Relaxed structures: Sc2Ni4GaGe3

In Sc2Ni4GaGe3, one Ga atom in 4 was replaced by Zn, Cd or Sn. All runs used one cell of 40 atoms, in which the atoms and the lattice relaxed.

Sc2Ni4GaGe3 (P-4m2), relaxed in r2SCAN:
{"group": "P-4m2", "cell": {"a": 3.865, "c": 9.857}, "sites": [["Ga", "1c", 0.5, 0.5, 0.5], ["Ge", "1d", 0, 0, 0.5], ["Ge", "2g", 0, 0.5, 0.8652], ["Ni", "1a", 0, 0, 0], ["Ni", "1b", 0.5, 0.5, 0], ["Ni", "2g", 0, 0.5, 0.6371], ["Sc", "2g", 0, 0.5, 0.2495]]}

Sc2Ni4GaGe3 (P-4m2), relaxed in PBEsol:
{"group": "P-4m2", "cell": {"a": 3.839, "c": 9.861}, "sites": [["Ga", "1c", 0.5, 0.5, 0.5], ["Ge", "1d", 0, 0, 0.5], ["Ge", "2g", 0, 0.5, 0.865], ["Ni", "1a", 0, 0, 0], ["Ni", "1b", 0.5, 0.5, 0], ["Ni", "2g", 0, 0.5, 0.6379], ["Sc", "2g", 0, 0.5, 0.2488]]}

Sc2Ni4GaGe3 (P-4m2), relaxed in r2SCAN+rVV10:
{"group": "P-4m2", "cell": {"a": 3.849, "c": 9.844}, "sites": [["Ga", "1c", 0.5, 0.5, 0.5], ["Ge", "1d", 0, 0, 0.5], ["Ge", "2g", 0, 0.5, 0.865], ["Ni", "1a", 0, 0, 0], ["Ni", "1b", 0.5, 0.5, 0], ["Ni", "2g", 0, 0.5, 0.6374], ["Sc", "2g", 0, 0.5, 0.2497]]}

Sc2Ni4GaGe3 (P-4m2), relaxed in HSE06:
{"group": "P-4m2", "cell": {"a": 3.895, "c": 9.719}, "sites": [["Ga", "1c", 0.5, 0.5, 0.5], ["Ge", "1d", 0, 0, 0.5], ["Ge", "2g", 0, 0.5, 0.8677], ["Ni", "1a", 0, 0, 0], ["Ni", "1b", 0.5, 0.5, 0], ["Ni", "2g", 0, 0.5, 0.6363], ["Sc", "2g", 0, 0.5, 0.2481]]}

Zn substituting for Ga in Sc2Ni4GaGe3 (P-4m2), 1 in 4, relaxed in r2SCAN:
{"group": "I-4m2", "cell": {"a": 7.725, "c": 19.72}, "sites": [["Ga", "2d", 0, 0.5, 0.75], ["Ga", "4e", 0, 0, 0.2502], ["Ge", "8h", 0.2478, 0.2522, 0.25], ["Ge", "8i", 0, 0.2497, 0.5677], ["Ge", "8i", 0, 0.2505, 0.067], ["Ni", "2a", 0, 0, 0], ["Ni", "2b", 0, 0, 0.5], ["Ni", "4f", 0, 0.5, 0.5005], ["Ni", "8g", 0.2496, 0.2496, 0.5], ["Ni", "8i", 0, 0.2482, 0.1806], ["Ni", "8i", 0, 0.2503, 0.6818], ["Sc", "8i", 0, 0.2501, 0.3747], ["Sc", "8i", 0, 0.2501, 0.8748], ["Zn", "2c", 0, 0.5, 0.25]]}

Zn substituting for Ga in Sc2Ni4GaGe3 (P-4m2), 1 in 4, relaxed in PBEsol:
{"group": "I-4m2", "cell": {"a": 7.669, "c": 19.745}, "sites": [["Ga", "2d", 0, 0.5, 0.75], ["Ga", "4e", 0, 0, 0.2501], ["Ge", "8h", 0.2475, 0.2525, 0.25], ["Ge", "8i", 0, 0.2496, 0.568], ["Ge", "8i", 0, 0.2505, 0.0671], ["Ni", "2a", 0, 0, 0], ["Ni", "2b", 0, 0, 0.5], ["Ni", "4f", 0, 0.5, 0.5006], ["Ni", "8g", 0.2495, 0.2495, 0.5], ["Ni", "8i", 0, 0.2483, 0.1801], ["Ni", "8i", 0, 0.2502, 0.6814], ["Sc", "8i", 0, 0.2501, 0.8752], ["Sc", "8i", 0, 0.2503, 0.3751], ["Zn", "2c", 0, 0.5, 0.25]]}

Zn substituting for Ga in Sc2Ni4GaGe3 (P-4m2), 1 in 4, relaxed in r2SCAN+rVV10:
{"group": "I-4m2", "cell": {"a": 7.69, "c": 19.705}, "sites": [["Ga", "2d", 0, 0.5, 0.75], ["Ga", "4e", 0, 0, 0.2502], ["Ge", "8h", 0.2478, 0.2522, 0.25], ["Ge", "8i", 0, 0.2497, 0.5679], ["Ge", "8i", 0, 0.2505, 0.0672], ["Ni", "2a", 0, 0, 0], ["Ni", "2b", 0, 0, 0.5], ["Ni", "4f", 0, 0.5, 0.5005], ["Ni", "8g", 0.2496, 0.2496, 0.5], ["Ni", "8i", 0, 0.2483, 0.1805], ["Ni", "8i", 0, 0.2503, 0.6816], ["Sc", "8i", 0, 0.2502, 0.8748], ["Sc", "8i", 0, 0.2502, 0.3747], ["Zn", "2c", 0, 0.5, 0.25]]}

Zn substituting for Ga in Sc2Ni4GaGe3 (P-4m2), 1 in 4, relaxed in HSE06:
{"group": "I-4m2", "cell": {"a": 7.787, "c": 19.452}, "sites": [["Ga", "2d", 0, 0.5, 0.75], ["Ga", "4e", 0, 0, 0.251], ["Ge", "8h", 0.248, 0.252, 0.25], ["Ge", "8i", 0, 0.2498, 0.5664], ["Ge", "8i", 0, 0.2508, 0.0659], ["Ni", "2a", 0, 0, 0], ["Ni", "2b", 0, 0, 0.5], ["Ni", "4f", 0, 0.5, 0.5004], ["Ni", "8g", 0.25, 0.25, 0.5], ["Ni", "8i", 0, 0.2464, 0.181], ["Ni", "8i", 0, 0.2507, 0.682], ["Sc", "8i", 0, 0.2494, 0.3761], ["Sc", "8i", 0, 0.2507, 0.8757], ["Zn", "2c", 0, 0.5, 0.25]]}

Cd substituting for Ga in Sc2Ni4GaGe3 (P-4m2), 1 in 4, relaxed in r2SCAN:
{"group": "I-4m2", "cell": {"a": 7.747, "c": 19.854}, "sites": [["Cd", "2c", 0, 0.5, 0.25], ["Ga", "2d", 0, 0.5, 0.75], ["Ga", "4e", 0, 0, 0.257], ["Ge", "8h", 0.2475, 0.2525, 0.75], ["Ge", "8i", 0, 0.2503, 0.0674], ["Ge", "8i", 0, 0.2505, 0.5659], ["Ni", "2a", 0, 0, 0], ["Ni", "2b", 0, 0, 0.5], ["Ni", "4f", 0, 0.5, 0.0013], ["Ni", "8g", 0.2484, 0.2484, 0], ["Ni", "8i", 0, 0.2288, 0.1801], ["Ni", "8i", 0, 0.2542, 0.6792], ["Sc", "8i", 0, 0.2474, 0.3783], ["Sc", "8i", 0, 0.2521, 0.876]]}

Cd substituting for Ga in Sc2Ni4GaGe3 (P-4m2), 1 in 4, relaxed in PBEsol:
{"group": "I-4m2", "cell": {"a": 7.679, "c": 19.921}, "sites": [["Cd", "2c", 0, 0.5, 0.25], ["Ga", "2d", 0, 0.5, 0.75], ["Ga", "4e", 0, 0, 0.2577], ["Ge", "8h", 0.2474, 0.2526, 0.75], ["Ge", "8i", 0, 0.2502, 0.0677], ["Ge", "8i", 0, 0.2503, 0.566], ["Ni", "2a", 0, 0, 0], ["Ni", "2b", 0, 0, 0.5], ["Ni", "4f", 0, 0.5, 0.0015], ["Ni", "8g", 0.2482, 0.2482, 0], ["Ni", "8i", 0, 0.2274, 0.1797], ["Ni", "8i", 0, 0.255, 0.6785], ["Sc", "8i", 0, 0.2485, 0.3782], ["Sc", "8i", 0, 0.2526, 0.8767]]}

Cd substituting for Ga in Sc2Ni4GaGe3 (P-4m2), 1 in 4, relaxed in r2SCAN+rVV10:
{"group": "I-4m2", "cell": {"a": 7.715, "c": 19.819}, "sites": [["Cd", "2c", 0, 0.5, 0.25], ["Ga", "2d", 0, 0.5, 0.75], ["Ga", "4e", 0, 0, 0.2571], ["Ge", "8h", 0.2475, 0.2525, 0.75], ["Ge", "8i", 0, 0.2504, 0.0675], ["Ge", "8i", 0, 0.2504, 0.566], ["Ni", "2a", 0, 0, 0], ["Ni", "2b", 0, 0, 0.5], ["Ni", "4f", 0, 0.5, 0.0013], ["Ni", "8g", 0.2483, 0.2483, 0], ["Ni", "8i", 0, 0.2286, 0.18], ["Ni", "8i", 0, 0.2543, 0.6791], ["Sc", "8i", 0, 0.2479, 0.378], ["Sc", "8i", 0, 0.2524, 0.8761]]}

Cd substituting for Ga in Sc2Ni4GaGe3 (P-4m2), 1 in 4, relaxed in HSE06:
{"group": "I-4m2", "cell": {"a": 7.818, "c": 19.533}, "sites": [["Cd", "2c", 0, 0.5, 0.25], ["Ga", "2d", 0, 0.5, 0.75], ["Ga", "4e", 0, 0, 0.2575], ["Ge", "8h", 0.2479, 0.2521, 0.75], ["Ge", "8i", 0, 0.2501, 0.5645], ["Ge", "8i", 0, 0.2512, 0.0662], ["Ni", "2a", 0, 0, 0], ["Ni", "2b", 0, 0, 0.5], ["Ni", "4f", 0, 0.5, 0.0011], ["Ni", "8g", 0.2477, 0.2477, 0], ["Ni", "8i", 0, 0.2282, 0.1806], ["Ni", "8i", 0, 0.2544, 0.6798], ["Sc", "8i", 0, 0.2463, 0.3793], ["Sc", "8i", 0, 0.2531, 0.8767]]}

Sn substituting for Ga in Sc2Ni4GaGe3 (P-4m2), 1 in 4, relaxed in r2SCAN:
{"group": "I-4m2", "cell": {"a": 7.752, "c": 19.875}, "sites": [["Ga", "2d", 0, 0.5, 0.75], ["Ga", "4e", 0, 0, 0.255], ["Ge", "8h", 0.244, 0.256, 0.75], ["Ge", "8i", 0, 0.2492, 0.0676], ["Ge", "8i", 0, 0.2515, 0.5658], ["Ni", "2a", 0, 0, 0], ["Ni", "2b", 0, 0, 0.5], ["Ni", "4f", 0, 0.5, 0.0018], ["Ni", "8g", 0.2485, 0.2485, 0], ["Ni", "8i", 0, 0.236, 0.1809], ["Ni", "8i", 0, 0.2528, 0.679], ["Sc", "8i", 0, 0.2464, 0.3795], ["Sc", "8i", 0, 0.2503, 0.8767], ["Sn", "2c", 0, 0.5, 0.25]]}

Sn substituting for Ga in Sc2Ni4GaGe3 (P-4m2), 1 in 4, relaxed in PBEsol:
{"group": "I-4m2", "cell": {"a": 7.695, "c": 19.901}, "sites": [["Ga", "2d", 0, 0.5, 0.75], ["Ga", "4e", 0, 0, 0.2557], ["Ge", "8h", 0.2436, 0.2564, 0.75], ["Ge", "8i", 0, 0.2491, 0.0679], ["Ge", "8i", 0, 0.2514, 0.5657], ["Ni", "2a", 0, 0, 0], ["Ni", "2b", 0, 0, 0.5], ["Ni", "4f", 0, 0.5, 0.002], ["Ni", "8g", 0.2483, 0.2483, 0], ["Ni", "8i", 0, 0.235, 0.1807], ["Ni", "8i", 0, 0.2535, 0.6783], ["Sc", "8i", 0, 0.2469, 0.3795], ["Sc", "8i", 0, 0.2507, 0.8772], ["Sn", "2c", 0, 0.5, 0.25]]}

Sn substituting for Ga in Sc2Ni4GaGe3 (P-4m2), 1 in 4, relaxed in r2SCAN+rVV10:
{"group": "I-4m2", "cell": {"a": 7.718, "c": 19.849}, "sites": [["Ga", "2d", 0, 0.5, 0.75], ["Ga", "4e", 0, 0, 0.2551], ["Ge", "8h", 0.2439, 0.2561, 0.75], ["Ge", "8i", 0, 0.2492, 0.0677], ["Ge", "8i", 0, 0.2514, 0.5659], ["Ni", "2a", 0, 0, 0], ["Ni", "2b", 0, 0, 0.5], ["Ni", "4f", 0, 0.5, 0.0018], ["Ni", "8g", 0.2485, 0.2485, 0], ["Ni", "8i", 0, 0.2359, 0.1808], ["Ni", "8i", 0, 0.2528, 0.6789], ["Sc", "8i", 0, 0.2467, 0.3792], ["Sc", "8i", 0, 0.2504, 0.8766], ["Sn", "2c", 0, 0.5, 0.25]]}
